Relaxed structures: SnTe

A uniaxial stress strained SnTe along [111]. Positive strain is tensile. The atoms and the rest of the lattice relaxed, so that the only stress is the imposed one.

SnTe (Fm-3m), relaxed in vdW-DF-cx (VASP):
{"group": "Fm-3m", "cell": {"a": 6.316}, "sites": [["Sn", "4a", 0, 0, 0], ["Te", "4b", 0, 0, 0.5]]}

SnTe (Fm-3m), relaxed in TM (VASP):
{"group": "Fm-3m", "cell": {"a": 6.281}, "sites": [["Sn", "4a", 0, 0, 0], ["Te", "4b", 0, 0, 0.5]]}

SnTe (Fm-3m), relaxed in LDA (SIESTA):
{"group": "Fm-3m", "cell": {"a": 6.279}, "sites": [["Sn", "4a", 0, 0, 0], ["Te", "4b", 0, 0, 0.5]]}

SnTe (Fm-3m), +0.5% uniaxial strain along [111], relaxed in r2SCAN (VASP):
{"group": "R-3m", "cell": {"a": 4.501, "c": 11.098}, "sites": [["Sn", "3a", 0, 0, 0], ["Te", "3b", 0, 0, 0.5]]}

SnTe (Fm-3m), +0.5% uniaxial strain along [111], relaxed in PBEsol (GPAW):
{"group": "R-3m", "cell": {"a": 4.43, "c": 10.924}, "sites": [["Sn", "3a", 0, 0, 0], ["Te", "3b", 0, 0, 0.5]]}

SnTe (Fm-3m), +0.5% uniaxial strain along [111], relaxed in vdW-DF-cx (VASP):
{"group": "R-3m", "cell": {"a": 4.458, "c": 10.993}, "sites": [["Sn", "3a", 0, 0, 0], ["Te", "3b", 0, 0, 0.5]]}

SnTe (Fm-3m), +0.5% uniaxial strain along [111], relaxed in TM (VASP):
{"group": "R-3m", "cell": {"a": 4.434, "c": 10.933}, "sites": [["Sn", "3a", 0, 0, 0], ["Te", "3b", 0, 0, 0.5]]}

SnTe (Fm-3m), +0.5% uniaxial strain along [111], relaxed in LDA (SIESTA):
{"group": "R-3m", "cell": {"a": 4.432, "c": 10.93}, "sites": [["Sn", "3a", 0, 0, 0], ["Te", "3b", 0, 0, 0.5]]}

SnTe (Fm-3m), +1% uniaxial strain along [111], relaxed in r2SCAN (VASP):
{"group": "R-3m", "cell": {"a": 4.493, "c": 11.154}, "sites": [["Sn", "3a", 0, 0, 0], ["Te", "3b", 0, 0, 0.5]]}

SnTe (Fm-3m), +1% uniaxial strain along [111], relaxed in PBEsol (GPAW):
{"group": "R-3m", "cell": {"a": 4.422, "c": 10.978}, "sites": [["Sn", "3a", 0, 0, 0], ["Te", "3b", 0, 0, 0.5]]}

SnTe (Fm-3m), +1% uniaxial strain along [111], relaxed in vdW-DF-cx (VASP):
{"group": "R-3m", "cell": {"a": 4.45, "c": 11.048}, "sites": [["Sn", "3a", 0, 0, 0], ["Te", "3b", 0, 0, 0.5]]}

SnTe (Fm-3m), +1% uniaxial strain along [111], relaxed in TM (VASP):
{"group": "R-3m", "cell": {"a": 4.426, "c": 10.988}, "sites": [["Sn", "3a", 0, 0, 0], ["Te", "3b", 0, 0, 0.5]]}

SnTe (Fm-3m), +1% uniaxial strain along [111], relaxed in LDA (SIESTA):
{"group": "R-3m", "cell": {"a": 4.423, "c": 10.985}, "sites": [["Sn", "3a", 0, 0, 0], ["Te", "3b", 0, 0, 0.5]]}

SnTe (Fm-3m), +1.5% uniaxial strain along [111], relaxed in r2SCAN (VASP):
{"group": "R-3m", "cell": {"a": 4.483, "c": 11.209}, "sites": [["Sn", "3a", 0, 0, 0], ["Te", "3b", 0, 0, 0.5]]}

SnTe (Fm-3m), +1.5% uniaxial strain along [111], relaxed in PBEsol (GPAW):
{"group": "R-3m", "cell": {"a": 4.414, "c": 11.033}, "sites": [["Sn", "3a", 0, 0, 0], ["Te", "3b", 0, 0, 0.5]]}

SnTe (Fm-3m), +1.5% uniaxial strain along [111], relaxed in vdW-DF-cx (VASP):
{"group": "R-3m", "cell": {"a": 4.442, "c": 11.102}, "sites": [["Sn", "3a", 0, 0, 0], ["Te", "3b", 0, 0, 0.5]]}

SnTe (Fm-3m), +1.5% uniaxial strain along [111], relaxed in TM (VASP):
{"group": "R-3m", "cell": {"a": 4.415, "c": 11.042}, "sites": [["Sn", "3a", 0, 0, 0], ["Te", "3b", 0, 0, 0.5]]}

SnTe (Fm-3m), +1.5% uniaxial strain along [111], relaxed in LDA (SIESTA):
{"group": "R-3m", "cell": {"a": 4.416, "c": 11.039}, "sites": [["Sn", "3a", 0, 0, 0], ["Te", "3b", 0, 0, 0.5]]}

SnTe (Fm-3m), +1.5% uniaxial strain along [111], other dimensions held, relaxed in r2SCAN (VASP):
{"group": "R-3m", "cell": {"a": 4.508, "c": 11.209}, "sites": [["Sn", "3a", 0, 0, 0], ["Te", "3b", 0, 0, 0.5]]}

SnTe (Fm-3m), +1.5% uniaxial strain along [111], other dimensions held, relaxed in PBEsol (GPAW):
{"group": "R-3m", "cell": {"a": 4.438, "c": 11.033}, "sites": [["Sn", "3a", 0, 0, 0], ["Te", "3b", 0, 0, 0.5]]}

SnTe (Fm-3m), +1.5% uniaxial strain along [111], other dimensions held, relaxed in vdW-DF-cx (VASP):
{"group": "R-3m", "cell": {"a": 4.465, "c": 11.102}, "sites": [["Sn", "3a", 0, 0, 0], ["Te", "3b", 0, 0, 0.5]]}

SnTe (Fm-3m), +1.5% uniaxial strain along [111], other dimensions held, relaxed in TM (VASP):
{"group": "R-3m", "cell": {"a": 4.441, "c": 11.042}, "sites": [["Sn", "3a", 0, 0, 0], ["Te", "3b", 0, 0, 0.5]]}

SnTe (Fm-3m), +1.5% uniaxial strain along [111], other dimensions held, relaxed in LDA (SIESTA):
{"group": "R-3m", "cell": {"a": 4.44, "c": 11.039}, "sites": [["Sn", "3a", 0, 0, 0], ["Te", "3b", 0, 0, 0.5]]}
